Trigonal VCrTe3 from first principles

This crystal was derived from V2Te3 (R-3; itself made from Ti2Te3 by substitution) by replacing 50% of the V by Cr in an ordered pattern.

How was it computed?
Structure relaxed by PBE in the program VASP. Also run on that structure: LAK (VASP). Relaxed separately: the machine-learned potential PET-OMat-S.

Computing times, on virtual CPUs of a shared server
Method | k-points | One run
PBE (VASP) | 5×5×5 | 2.9 min on 4 CPUs
LAK (VASP) | 5×5×5 | 6.5 min on 6 CPUs
HSE06 (VASP) | 3×3×3 | 13 min on 16 CPUs
PET-OMat-S | n/a | under 1 s on 1 CPU
One run is the wall time to compute the 10-atom cell from scratch, at fixed geometry with those k-points, plus any analysis of its bands, orbitals and charges, which differs between methods.

Bulk VCrTe3 was computed with parallel spins. At its relaxed geometry under PBE, the lower of two antiparallel starts ends within 15 meV per magnetic atom, so the true order is left open.

Where are the atoms?
The crystal is trigonal (R-3). Its primitive cell in JSON:
{"lattice_angstrom": [[3.426, -1.978, -6.1777], [-3.426, -1.978, -6.1777], [0.0, 3.956, -6.1777]], "species": ["Cr", "Cr", "V", "V", "Te", "Te", "Te", "Te", "Te", "Te"], "fractional": [[0.5, 0.5, 0.5], [0.0, 0.0, 0.0], [0.8343, 0.8343, 0.8343], [0.1657, 0.1657, 0.1657], [0.0864, 0.4184, 0.7454], [0.7454, 0.0864, 0.4184], [0.4184, 0.7454, 0.0864], [0.5816, 0.2546, 0.9136], [0.2546, 0.9136, 0.5816], [0.9136, 0.5816, 0.2546]]}

What is known of its stability?
At 0 K, PET-OMat-S finds a vibration that is very soft or unstable.

What does the calculation predict?
Method | Formation energy (eV/atom) | Spin moment per atom (μB) | Volume per atom (Å³) | Bulk modulus (GPa)
PBE | −0.236 | 1.01 | 25.12 | n/a
PET-OMat-S | −0.261 | n/a | 24.66 | 48
LAK | n/a | 1.02 | n/a | n/a

It has no band gap in PBE, and the states at the Fermi level are mainly V d and Cr d.